Relaxed structures: GeSi2C2Sn

Films of GeSi2C2Sn with (11-20) faces were cut to different thicknesses. Each has the bulk's composition, and bare surfaces. Indices refer to the conventional cell of the ordered crystal (P3m1). The in-plane lattice was held at the bulk's, and all atoms relaxed.

The (11-20) surface of GeSi2C2Sn (P3m1), 3.5 Å film, relaxed in PBEsol (VASP):
12
Lattice="8.7547 0 0 0 6.0342 0 0 0 14.742" pbc="T T F"
Ge 0.067 2.559 5.802
C 5.438 5.142 6.616
Sn 6.538 3.389 6.924
C 2.844 0.788 7.147
Si 3.742 5.268 7.167
Si 1.068 0.955 7.352
Si 1.068 3.972 7.39
Si 3.742 2.251 7.575
C 2.844 3.805 7.595
Sn 6.538 0.372 7.818
C 5.438 2.125 8.126
Ge 0.067 5.577 8.94

The (11-20) surface of GeSi2C2Sn (P3m1), 5.2 Å film, relaxed in PBEsol (VASP):
18
Lattice="8.7547 0 0 0 6.0342 0 0 0 16.4839" pbc="T T F"
Ge 0.382 3.307 5.824
C 5.345 4.992 6.415
Sn 6.461 3.175 6.501
Si 1.079 1.249 6.886
Si 3.642 5.1 6.933
C 2.856 0.735 7.414
C 5.652 2.044 8.242
Si 3.814 2.14 8.242
Si 1.069 3.516 8.242
C 2.964 3.849 8.242
Ge 8.692 5.713 8.242
Sn 6.125 5.965 8.242
C 2.856 0.735 9.069
Si 1.079 1.249 9.598
Si 3.642 5.1 9.551
Sn 6.461 3.175 9.983
C 5.345 4.992 10.069
Ge 0.382 3.307 10.66

The (11-20) surface of GeSi2C2Sn (P3m1), 7.0 Å film, relaxed in PBEsol (VASP):
24
Lattice="8.7547 0 0 0 6.0342 0 0 0 18.2259" pbc="T T F"
Ge 0.305 3.236 5.691
C 5.358 5.02 6.513
Sn 6.426 3.201 6.641
Si 1.182 1.228 6.665
C 2.912 0.824 6.999
Si 3.672 5.179 7.089
Si 1.081 3.718 8.05
Sn 6.267 0.031 8.154
Si 3.631 1.995 8.235
C 5.496 2.037 8.223
C 2.974 3.876 8.244
Ge 0.093 5.858 8.18
C 2.974 0.859 9.982
Ge 0.093 2.841 10.046
Si 3.631 5.013 9.991
C 5.496 5.054 10.003
Sn 6.267 3.048 10.071
Si 1.081 0.701 10.176
Si 3.672 2.162 11.137
C 2.912 3.841 11.226
Sn 6.426 0.184 11.585
Si 1.182 4.245 11.561
C 5.358 2.003 11.713
Ge 0.305 0.219 12.535
